Relaxed structures: SrSeO3

Films of SrSeO3 with (100) faces were cut to different thicknesses. Each has the bulk's composition, and bare surfaces. The in-plane lattice was held at the bulk's, and all atoms relaxed.

SrSeO3 (Pnma), relaxed in r2SCAN+D3(BJ)-ATM:
{"group": "Pnma", "cell": {"a": 12.44, "b": 5.452, "c": 4.453}, "sites": [["O", "4c", 0.0552, 0.25, 0.8758], ["O", "8d", 0.1646, 0.0095, 0.4639], ["Se", "4c", 0.0785, 0.25, 0.4999], ["Sr", "4c", 0.1497, 0.75, 0.9693]]}

The (100) surface of SrSeO3 (Pnma), 6.2 Å film, relaxed in HSE06:
10
Lattice="5.5143 0 0 0 4.4581 0 0 0 17.9273" pbc="T T F"
Se 1.379 2.32 6.728
O 1.379 3.988 6.692
O 0.064 2.046 7.792
O 2.693 2.046 7.792
Sr 4.136 4.307 7.899
Sr 1.379 2.078 10.029
O 2.821 4.275 10.135
O 5.451 4.275 10.135
Se 4.136 0.091 11.199
O 4.136 1.759 11.235

The (100) surface of SrSeO3 (Pnma), 6.2 Å film, relaxed in PBEsol:
10
Lattice="5.4742 0 0 0 4.4131 0 0 0 17.9273" pbc="T T F"
Se 1.369 2.289 6.735
O 1.369 3.977 6.693
O 0.038 2.019 7.816
O 2.699 2.019 7.816
Sr 4.106 4.254 7.913
Sr 1.369 2.047 10.015
O 2.775 4.226 10.112
O 5.436 4.226 10.112
Se 4.106 0.083 11.192
O 4.106 1.771 11.234

The (100) surface of SrSeO3 (Pnma), 6.2 Å film, relaxed in r2SCAN:
10
Lattice="5.4741 0 0 0 4.4682 0 0 0 17.9273" pbc="T T F"
Se 1.369 2.336 6.739
O 1.369 4.016 6.747
O 0.045 2.04 7.801
O 2.692 2.04 7.801
Sr 4.106 4.309 7.893
Sr 1.369 2.075 10.035
O 2.782 4.274 10.126
O 5.429 4.274 10.126
Se 4.106 0.102 11.188
O 4.106 1.782 11.18

The (100) surface of SrSeO3 (Pnma), 6.2 Å film, relaxed in r2SCAN+D3(BJ)-ATM:
10
Lattice="5.4524 0 0 0 4.4523 0 0 0 17.9273" pbc="T T F"
Se 1.363 2.326 6.742
O 1.363 4.006 6.75
O 0.042 2.032 7.804
O 2.684 2.032 7.804
Sr 4.089 4.292 7.892
Sr 1.363 2.066 10.036
O 2.768 4.258 10.123
O 5.411 4.258 10.123
Se 4.089 0.1 11.186
O 4.089 1.78 11.177

The (100) surface of SrSeO3 (Pnma), 12.5 Å film, relaxed in HSE06:
20
Lattice="5.5143 0 0 0 4.4581 0 0 0 24.1564" pbc="T T F"
O 1.379 4.061 6.649
Se 1.379 2.391 6.719
O 0.059 2.13 7.776
O 2.698 2.13 7.776
Sr 4.136 4.398 7.785
O 2.837 4.365 10.029
O 5.435 4.365 10.029
Sr 1.379 2.15 10.103
Se 4.136 0.047 11.114
O 4.136 1.693 11.444
O 1.379 2.765 12.713
Se 1.379 4.412 13.042
O 0.08 0.093 14.127
O 2.677 0.093 14.127
Sr 4.136 2.308 14.054
Sr 1.379 0.06 16.372
O 2.816 2.328 16.38
O 5.455 2.328 16.38
Se 4.136 2.067 17.437
O 4.136 0.397 17.507

The (100) surface of SrSeO3 (Pnma), 12.5 Å film, relaxed in PBEsol:
20
Lattice="5.4742 0 0 0 4.4131 0 0 0 24.1564" pbc="T T F"
O 1.369 4.034 6.696
Se 1.369 2.343 6.769
O 0.033 2.087 7.842
O 2.704 2.087 7.842
Sr 4.106 4.326 7.842
Sr 1.369 2.106 10.124
O 2.793 4.296 10.053
O 5.419 4.296 10.053
Se 4.106 0.028 11.154
O 4.106 1.703 11.462
O 1.369 2.71 12.695
Se 1.369 4.385 13.002
Sr 4.106 2.307 14.032
O 0.056 0.118 14.104
O 2.682 0.118 14.104
Sr 1.369 0.087 16.314
O 2.77 2.326 16.315
O 5.441 2.326 16.315
Se 4.106 2.07 17.388
O 4.106 0.379 17.461

The (100) surface of SrSeO3 (Pnma), 12.5 Å film, relaxed in r2SCAN:
20
Lattice="5.4741 0 0 0 4.4682 0 0 0 24.1564" pbc="T T F"
O 1.369 4.06 6.724
Se 1.369 2.377 6.758
O 0.041 2.098 7.816
O 2.696 2.098 7.816
Sr 4.106 4.371 7.804
O 2.799 4.336 10.041
O 5.413 4.336 10.041
Sr 1.369 2.121 10.134
Se 4.106 0.026 11.128
O 4.106 1.693 11.422
O 1.369 2.775 12.734
Se 1.369 4.443 13.029
Sr 4.106 2.347 14.023
O 0.062 0.132 14.116
O 2.676 0.132 14.116
O 2.778 2.37 16.341
O 5.433 2.37 16.341
Sr 1.369 0.097 16.353
O 4.106 0.409 17.432
Se 4.106 2.091 17.398

The (100) surface of SrSeO3 (Pnma), 12.5 Å film, relaxed in r2SCAN+D3(BJ)-ATM:
20
Lattice="5.4524 0 0 0 4.4523 0 0 0 24.1564" pbc="T T F"
O 1.363 4.035 6.745
Se 1.363 2.352 6.779
O 0.038 2.075 7.837
O 2.688 2.075 7.837
Sr 4.089 4.338 7.821
Sr 1.363 2.099 10.149
O 2.784 4.304 10.053
O 5.395 4.304 10.053
Se 4.089 0.016 11.137
O 4.089 1.686 11.418
O 1.363 2.767 12.738
Se 1.363 4.437 13.019
Sr 4.089 2.353 14.007
O 0.057 0.148 14.104
O 2.669 0.148 14.104
Sr 1.363 0.114 16.336
O 2.764 2.377 16.32
O 5.414 2.377 16.32
O 4.089 0.418 17.412
Se 4.089 2.101 17.378

The (100) surface of SrSeO3 (Pnma), 18.7 Å film, relaxed in HSE06:
30
Lattice="5.5143 0 0 0 4.4581 0 0 0 30.3856" pbc="T T F"
O 1.379 4.028 6.607
Se 1.379 2.358 6.679
O 0.059 2.098 7.736
O 2.698 2.098 7.736
Sr 4.136 4.366 7.74
O 2.836 4.331 9.985
O 5.435 4.331 9.985
Sr 1.379 2.122 10.068
Se 4.136 0.016 11.066
O 4.136 1.666 11.384
O 1.379 2.749 12.682
Se 1.379 4.397 13.029
Sr 4.136 2.289 13.953
O 0.074 0.074 14.104
O 2.683 0.074 14.104
O 2.832 2.303 16.282
O 5.44 2.303 16.282
Sr 1.379 0.06 16.432
Se 4.136 2.168 17.357
O 4.136 0.52 17.703
O 1.379 3.895 19.002
Se 1.379 2.245 19.319
Sr 4.136 4.351 20.318
O 0.079 2.102 20.401
O 2.678 2.102 20.401
Sr 1.379 2.137 22.646
O 2.816 4.327 22.649
O 5.455 4.327 22.649
Se 4.136 0.129 23.707
O 4.136 1.799 23.778

The (100) surface of SrSeO3 (Pnma), 18.7 Å film, relaxed in PBEsol:
30
Lattice="5.4742 0 0 0 4.4131 0 0 0 30.3856" pbc="T T F"
O 1.369 4.005 6.694
Se 1.369 2.314 6.77
O 0.033 2.059 7.843
O 2.704 2.059 7.843
Sr 4.106 4.298 7.838
O 2.792 4.267 10.049
O 5.419 4.267 10.049
Sr 1.369 2.082 10.131
Se 4.106 0.003 11.146
O 4.106 1.682 11.44
O 1.369 2.701 12.708
Se 1.369 4.378 13.03
Sr 4.106 2.296 13.974
O 0.05 0.106 14.12
O 2.687 0.106 14.12
O 2.787 2.313 16.265
O 5.424 2.313 16.265
Sr 1.369 0.09 16.411
Se 4.106 2.171 17.356
O 4.106 0.494 17.678
O 1.369 3.888 18.945
Se 1.369 2.21 19.24
O 0.055 2.06 20.336
O 2.682 2.06 20.336
Sr 4.106 4.289 20.255
Sr 1.369 2.091 22.548
O 2.77 4.266 22.542
O 5.441 4.266 22.542
Se 4.106 0.108 23.615
O 4.106 1.799 23.691

The (100) surface of SrSeO3 (Pnma), 18.7 Å film, relaxed in r2SCAN:
30
Lattice="5.4741 0 0 0 4.4682 0 0 0 30.3856" pbc="T T F"
Se 1.369 2.352 6.745
O 1.369 4.035 6.708
O 0.041 2.074 7.802
O 2.696 2.074 7.802
Sr 4.106 4.347 7.785
O 2.798 4.311 10.023
O 5.413 4.311 10.023
Sr 1.369 2.101 10.125
Se 4.106 0.005 11.106
O 4.106 1.675 11.388
O 1.369 2.771 12.729
Se 1.369 4.439 13.042
Sr 4.106 2.339 13.949
O 0.057 0.123 14.12
O 2.68 0.123 14.12
O 2.794 2.357 16.266
O 5.417 2.357 16.266
Sr 1.369 0.105 16.436
Se 4.106 2.205 17.343
O 4.106 0.537 17.657
O 1.369 3.91 18.997
Se 1.369 2.239 19.28
Sr 4.106 4.335 20.261
O 0.061 2.077 20.363
O 2.676 2.077 20.363
Sr 1.369 2.113 22.6
O 2.778 4.309 22.583
O 5.433 4.309 22.583
Se 4.106 0.118 23.641
O 4.106 1.8 23.677

The (100) surface of SrSeO3 (Pnma), 18.7 Å film, relaxed in r2SCAN+D3(BJ)-ATM:
30
Lattice="5.4524 0 0 0 4.4523 0 0 0 30.3856" pbc="T T F"
O 1.363 4.016 6.748
Se 1.363 2.333 6.784
O 0.038 2.057 7.842
O 2.688 2.057 7.842
Sr 4.089 4.32 7.821
O 2.783 4.285 10.054
O 5.396 4.285 10.054
Sr 1.363 2.084 10.159
Se 4.089 0.001 11.134
O 4.089 1.674 11.403
O 1.363 2.766 12.751
Se 1.363 4.437 13.051
Sr 4.089 2.349 13.954
O 0.053 0.143 14.126
O 2.674 0.143 14.126
O 2.779 2.369 16.259
O 5.4 2.369 16.259
Sr 1.363 0.123 16.432
Se 4.089 2.211 17.335
O 4.089 0.54 17.635
O 1.363 3.9 18.983
Se 1.363 2.227 19.252
Sr 4.089 4.311 20.226
O 0.057 2.059 20.332
O 2.67 2.059 20.332
O 2.764 4.283 22.544
O 5.414 4.283 22.544
Sr 1.363 2.094 22.564
Se 4.089 0.106 23.601
O 4.089 1.79 23.638
